CuP2VS6 (P2/c)

CuP2VS6 was built from AgP2VS6 (P2/c) by replacing Ag by Cu. Under r2SCAN+D3(BJ), the cell relaxed in another spin state than its last run found. The relaxed state has a net moment of 4.9 μB per cell, against 4.0, and lies 0.032 eV per cell higher.

The geometry is from r2SCAN+D3(BJ) (VASP, 520 eV cutoff) under symmetry constraints. Single-point runs followed with PBEsol+SOC (VASP). Values from rev-vdW-DF2 (VASP) follow a separate relaxation.

Computing times, on virtual CPUs of a shared Intel Xeon server
Method | k-points | One run
r2SCAN+D3(BJ) (VASP) | 5×3×6 | not given
r2SCAN+D3(BJ) (GPAW) | 5×3×6 | 18 min on 8 CPUs
rev-vdW-DF2 (VASP) | 5×3×6 | not given
PBEsol+SOC (VASP) | 5×3×6 | not given
HSE06+D3(BJ) (VASP) | 3×2×3 | not given
M06-SX (VASP) | 3×2×3 | not given
PBEsol+DMFT (w2dynamics) | 6×6×4 | not given
One run is the wall time to compute the 20-atom cell from scratch, at fixed geometry with those k-points, plus any analysis of its bands, orbitals and charges, which differs between methods. DMFT's k-points and times are for primitive cells, which can have fewer atoms, and one run covers its bands and all the iterations of its loop.

r2SCAN+D3(BJ) tends to overstate a metal's moments. The formation energy's elemental references include orthorhombic P and the S8 molecule. The density of states is a broadened average over interpolated bands, and can be 20% or more from the value at the Fermi level itself. Bulk CuP2VS6 was computed with parallel spins. At its relaxed geometry under rev-vdW-DF2, one antiparallel start ends about 40 meV per magnetic atom lower, so the moment, gap and stability given are not the ground state's. That test may not hold for r2SCAN+D3(BJ), which finds much larger moments.

data_CuP2VS6
_symmetry_space_group_name_H-M 'P2/c'
_symmetry_Int_Tables_number 13
_cell_length_a 6.629
_cell_length_b 10.211
_cell_length_c 5.857
_cell_angle_alpha 90
_cell_angle_beta 107.48
_cell_angle_gamma 90
loop_
_atom_site_label
_atom_site_fract_x
_atom_site_fract_y
_atom_site_fract_z
P1 0.1722 0.2438 0.8054
S1 0.2427 0.4169 0.0012
S2 0.2414 0.2534 0.4924
S3 0.7422 0.083 0.5029
V1 0 0.4232 0.25
Cu1 0 0.0765 0.25

Method | Formation energy (eV/atom) | Spin moment per atom (μB) | Volume per atom (Å³) | Density of states within 0.4 eV of E_F (states/eV per atom)
r2SCAN+D3(BJ) | −0.577 | 0.20 | 18.91 | 0.47
rev-vdW-DF2 | −0.478 | 0.16 | 18.77 | 0.53
PBEsol+SOC | n/a | 0.20 | n/a | 0.56

It has no band gap in r2SCAN+D3(BJ), and the states at the Fermi level are mainly Cu d, V d and S p. Dynamical mean-field theory (PBEsol+DMFT in w2dynamics; U = 4.9 eV and J = 0.64 eV on V d; a static U of 2 eV on P p and 3 eV on S p) describes the paramagnet at 600 K. Such results depend on U and J, and some true Mott insulators stay metals. The paramagnet is a metal whose carriers scatter strongly off the large moments of V, so no mass enhancement is given. It has unscreened d moments of up to 2.7 μB.

A sample of this composition has been made, with a cell that fits C2 (Hasmuni et al., 2025).